Computed properties of HfWN (P31m)

The starting structure is that of Nb2N (P-31m), with Nb replaced by equal parts of Hf and W in one ordered arrangement.

How was it computed?
Structure relaxed by r2SCAN in the program VASP. Relaxed separately: LDA (VASP) and the machine-learned potential SevenNet-0.

Computing times, on virtual CPUs of a shared server
Method | k-points | One run
r2SCAN (VASP) | 7×7×6 | not given
r2SCAN (GPAW) | 7×7×6 | 3.6 min on 6 CPUs
LDA (VASP) | 7×7×6 | not given
SevenNet-0 | n/a | under 1 s on 1 CPU
One run is the wall time to compute the 9-atom cell from scratch, at fixed geometry with those k-points, plus any analysis of its bands, orbitals and charges, which differs between methods.

The density of states is a broadened average over interpolated bands, and can be 20% or more from the value at the Fermi level itself. The k-mesh alone can make changes of about 3% in the density of states, so its trend here is hardly resolved.

Where are the atoms?
{"space_group": "P31m (No. 157)", "abc_angstrom": [5.302, 5.302, 4.969], "angles": [90, 90, 120], "sites": [["N", "2b", 0.3333, 0.6667, 0.5152], ["N", "1a", 0, 0, 0.9751], ["Hf", "3c", 0, 0.6674, 0.2467], ["W", "3c", 0, 0.3306, 0.7515]]}

What does the calculation predict?
Property | Method and value
Formation energy (eV/atom) | r2SCAN gives −0.871, LDA gives −1.089, SevenNet-0 gives −0.769
Volume per atom (Å³) | r2SCAN gives 13.44, LDA gives 13.03, SevenNet-0 gives 13.78
Bulk modulus (GPa) | SevenNet-0 gives 260
Density of states at E_F (states/eV per atom) | r2SCAN gives 0.28, LDA gives 0.29
Highest phonon at Γ (cm⁻¹) | LDA gives 656, SevenNet-0 gives 534

It has no band gap in r2SCAN, and the states at the Fermi level are mainly W d and Hf d.

What is known of its stability?
At 0 K, LDA finds no imaginary vibration at the zone centre.